Relaxed structures: BaRu2As2

One point defect at a time was put into BaRu2As2: Ru-on-As antisite; Ru vacancy. The perfect cell has 25 atoms. Its lattice was held, and the atoms relaxed.

A neutral Ru-on-As antisite in BaRu2As2 (I4/mmm), 25-atom cell, relaxed in r2SCAN (VASP):
{"group": "I4", "cell": {"a": 9.312, "c": 12.398}, "sites": [["As", "2a", 0, 0, 0.9781], ["As", "8c", 0.0971, 0.2914, 0.4465], ["As", "8c", 0.0974, 0.294, 0.7576], ["Ba", "2a", 0, 0, 0.5977], ["Ba", "8c", 0.1074, 0.3119, 0.1027], ["Ru", "2a", 0, 0, 0.1996], ["Ru", "4b", 0, 0.5, 0.3528], ["Ru", "8c", 0.0949, 0.8101, 0.3344], ["Ru", "8c", 0.0998, 0.8035, 0.8635]]}

A neutral Ru-on-As antisite in BaRu2As2 (I4/mmm), 25-atom cell, relaxed in PBEsol (VASP):
{"group": "I4", "cell": {"a": 9.27, "c": 12.052}, "sites": [["As", "2a", 0, 0, 0.9798], ["As", "8c", 0.0977, 0.2921, 0.4497], ["As", "8c", 0.0981, 0.2946, 0.7542], ["Ba", "2a", 0, 0, 0.5977], ["Ba", "8c", 0.1068, 0.3114, 0.1026], ["Ru", "2a", 0, 0, 0.1985], ["Ru", "4b", 0, 0.5, 0.3527], ["Ru", "8c", 0.0948, 0.8098, 0.3356], ["Ru", "8c", 0.0995, 0.8034, 0.8625]]}

A neutral Ru vacancy in BaRu2As2 (I4/mmm), 25-atom cell, relaxed in r2SCAN (VASP):
{"group": "I-4", "cell": {"a": 9.312, "c": 12.398}, "sites": [["As", "4e", 0, 0, 0.3501], ["As", "8g", 0.097, 0.3071, 0.1583], ["As", "8g", 0.0981, 0.3009, 0.8509], ["Ba", "2a", 0, 0, 0], ["Ba", "8g", 0.1016, 0.3008, 0.4977], ["Ru", "2d", 0, 0.5, 0.75], ["Ru", "8g", 0.1006, 0.8025, 0.2497], ["Ru", "8g", 0.1043, 0.8007, 0.7517]]}

A neutral Ru vacancy in BaRu2As2 (I4/mmm), 25-atom cell, relaxed in PBEsol (VASP):
{"group": "I-4", "cell": {"a": 9.27, "c": 12.052}, "sites": [["As", "4e", 0, 0, 0.3528], ["As", "8g", 0.0952, 0.3115, 0.1588], ["As", "8g", 0.0973, 0.301, 0.8542], ["Ba", "2a", 0, 0, 0], ["Ba", "8g", 0.1018, 0.3004, 0.4983], ["Ru", "2d", 0, 0.5, 0.75], ["Ru", "8g", 0.1011, 0.8045, 0.2492], ["Ru", "8g", 0.1051, 0.8004, 0.7521]]}
